Relaxed structures: CePrH6

In CePrH6, a fraction x of the Ce atoms was replaced by Y. Every composition used one cell of 16 atoms with 2 of these sites, and the atoms and the lattice relaxed.

CePrH6 (P4/mmm), spin-polarized, relaxed in PBE (VASP):
{"group": "P4/mmm", "cell": {"a": 3.828, "c": 5.403}, "sites": [["Ce", "1d", 0.5, 0.5, 0.5], ["H", "1b", 0, 0, 0.5], ["H", "1c", 0.5, 0.5, 0], ["H", "4i", 0, 0.5, 0.2538], ["Pr", "1a", 0, 0, 0]]}

PrYH6 (P4/mmm), spin-polarized, relaxed in PBE (VASP):
{"group": "P4/mmm", "cell": {"a": 3.698, "c": 5.357}, "sites": [["H", "1b", 0, 0, 0.5], ["H", "1c", 0.5, 0.5, 0], ["H", "4i", 0, 0.5, 0.2624], ["Pr", "1a", 0, 0, 0], ["Y", "1d", 0.5, 0.5, 0.5]]}
